Trigonal Cd4MnSeTe4 from first principles

Cd4MnSeTe4 was derived from Cd4ZnSeTe4 (R3m; itself made from CdTe by substitution) by replacing Zn by Mn.

Method
Structure relaxed by HSE06 in our DFT code. Relaxed separately: r2SCAN (our DFT code) and the machine-learned potential PET-OMat-S.

Computing times, on virtual CPUs of a shared AMD EPYC server
Method | k-points | One run
HSE06 (our DFT code) | 5×5×5 | 1.8 min on 16 CPUs
r2SCAN (our DFT code) | 8×8×8 | 2 min on 8 CPUs
TASK (VASP) | 8×8×8 | not given
HSE12s (our DFT code) | 5×5×5 | 80 s on 16 CPUs
PET-OMat-S | n/a | 2.3 s on 1 CPU
One run is the wall time to compute the 10-atom cell from scratch, at fixed geometry with those k-points, plus any analysis of its bands, orbitals and charges, which differs between methods. Semilocal runs correct the energies, forces and stresses of HSE06 (our DFT code) for a coarse k-mesh, and a single run's time leaves them out.

Spin-orbit coupling is left out of the properties listed below, though the crystal holds Te. The formation energy's elemental references include antiferromagnetic fcc Mn. Bulk Cd4MnSeTe4 was computed with parallel spins. At its relaxed geometry under PBEsol, the lower of two antiparallel starts ends about 95 meV per magnetic atom lower, so the moment, gap and stability given are not the ground state's.

Structure
data_Cd4MnSeTe4
_symmetry_space_group_name_H-M 'R3m'
_symmetry_Int_Tables_number 160
_cell_length_a 4.562
_cell_length_b 4.562
_cell_length_c 55.768
_cell_angle_alpha 90
_cell_angle_beta 90
_cell_angle_gamma 120
loop_
_atom_site_label
_atom_site_fract_x
_atom_site_fract_y
_atom_site_fract_z
Mn1 0 0 0.2004
Se1 0 0 0.3495
Cd1 0 0 0.0027
Cd2 0 0 0.6004
Cd3 0 0 0.7993
Cd4 0 0 0.3972
Te1 0 0 0.9517
Te2 0 0 0.5495
Te3 0 0 0.1508
Te4 0 0 0.7485

Stability
At 0 K, PET-OMat-S finds no imaginary vibration in a supercell of 40 atoms.

Properties
Property | HSE06 | r2SCAN | PET-OMat-S
Band gap (eV) | 1.08 | 0.54 | n/a
Formation energy (eV/atom) | −0.647 | −0.596 | −0.416
Spin moment per atom (μB) | 0.50 | 0.50 | n/a
Volume per atom (Å³) | 33.51 | 33.27 | 34.13

PBEsol in our DFT code disagrees on the band gap, giving 0.00 eV. TASK in the program VASP disagrees on the band gap, giving 1.40 eV.